Relaxed structures: LiNiO2

Biaxial strain was applied to LiNiO2 in the (110) plane. Positive strain is tensile. Indices refer to the conventional cell of the ordered crystal (P4/mmm). On the cubic axes of the simpler crystal in which Li and Ni aren't told apart, (110) is of the type {100}. The atoms and the rest of the lattice relaxed, so that the only stress is the imposed one.

LiNiO2 (P4/mmm), -0.75% biaxial strain in the (110) plane, spin-polarized, relaxed in PBE (Quantum ESPRESSO) (doubtful):
{"group": "Cmmm", "cell": {"a": 4.065, "b": 4.125, "c": 3.808}, "sites": [["Li", "2a", 0, 0, 0], ["Ni", "2c", 0, 0.5, 0.5], ["O", "2b", 0, 0.5, 0], ["O", "2d", 0, 0, 0.5]]}

LiNiO2 (P4/mmm), +0.75% biaxial strain in the (110) plane, spin-polarized, relaxed in PBE (Quantum ESPRESSO) (doubtful):
{"group": "Cmmm", "cell": {"a": 4.07, "b": 4.127, "c": 3.865}, "sites": [["Li", "2a", 0, 0, 0], ["Ni", "2c", 0, 0.5, 0.5], ["O", "2b", 0, 0.5, 0], ["O", "2d", 0, 0, 0.5]]}

LiNiO2 (P4/mmm), +1.5% biaxial strain in the (110) plane, spin-polarized, relaxed in PBE (Quantum ESPRESSO) (doubtful):
{"group": "Cmmm", "cell": {"a": 4.046, "b": 4.157, "c": 3.894}, "sites": [["Li", "2a", 0, 0, 0], ["Ni", "2c", 0, 0.5, 0.5], ["O", "2b", 0, 0.5, 0], ["O", "2d", 0, 0, 0.5]]}

LiNiO2 (P4/mmm), +1.5% biaxial strain in the (110) plane, other dimensions held, spin-polarized, relaxed in PBE (Quantum ESPRESSO) (doubtful):
{"group": "Cmmm", "cell": {"a": 4.096, "b": 4.157, "c": 3.894}, "sites": [["Li", "2a", 0, 0, 0], ["Ni", "2c", 0, 0.5, 0.5], ["O", "2b", 0, 0.5, 0], ["O", "2d", 0, 0, 0.5]]}
